Crystal record: Mo4Fe2B (Fd-3m)

The starting structure is that of Mo4Fe2C (Fd-3m), with C replaced by B.

Method
VASP relaxed the atoms and the lattice in PBE, with PBE PAW potentials (B, Fe_pv, Mo_pv), a 520 eV cutoff, Gaussian smearing of 0.1 eV and 4×4×4 k-points along the computed cell's own vectors. The spins are collinear and spin–orbit coupling is left out, so no moment has an orbital part. An atom's moment is the part within a sphere round it, so the atoms' moments needn't add up to the cell's. In a test, such moments on V to Ni lay typically 0.2 to 0.4 μB from measured ordered moments. In a test, a search of spin orders like the one below ended with antiparallel spins for three in four known antiferromagnets, and with parallel ones for seven in eight ferromagnets.

Computing times, on virtual CPUs of a shared Intel Xeon server
Method | k-points | Work | Runs | Total CPU time
PBE (VASP) | 4×4×4 | 1 cell of 28 atoms, relaxed | 5 | 5.2 h
A total includes any relaxation, mostly from another method's geometry, and further runs for band edges, spin states, other properties or references, whose cells and meshes can differ.

The PBE formation energy is against the pure elements, each relaxed by the same method, and has no fitted corrections. In a test on known compounds, such values lay typically 0.05 eV per atom from measured enthalpies, and over 0.18 in one case of ten. It doesn't show whether the crystal is stable against other compounds.

Structure
The crystal is cubic, Fd-3m (No. 227, origin choice 1), with a = 11.419 Å. These and the sites are of the conventional cell, and the computed one has 28 atoms.

Element | Site | Position | Spin moment in PBE (μB)
B | 16c | 0.1250, 0.1250, 0.1250 | 0.01
Fe | 32e | 0.0832, 0.0832, 0.4168 | 1.84
Mo | 16d | 0.1250, 0.1250, 0.6250 | −0.23
Mo | 48f | 0, 0, 0.1901 | −0.04

Results
Net spin moment of the 28-atom cell: PBE gives 13.44 μB
Formation energy: PBE gives −0.023 eV/atom
Volume: PBE gives 13.29 Å³ per atom

In PBE the state given has parallel spins, and no gap or one of under 0.1 eV. Its spins started with sizes of 3 μB on Fe. The crystal was first relaxed from a start with parallel spins, and two other patterns of signs were then tried at that geometry. The first state is the one given. The nearest other had antiparallel spins that cancel, and lay 37 meV per atom of Fe above it. An order that wasn't tried may lie lower. The relaxation kept the symmetry of the atoms and their starting spins. Any distortions of under 0.02 Å were then averaged out.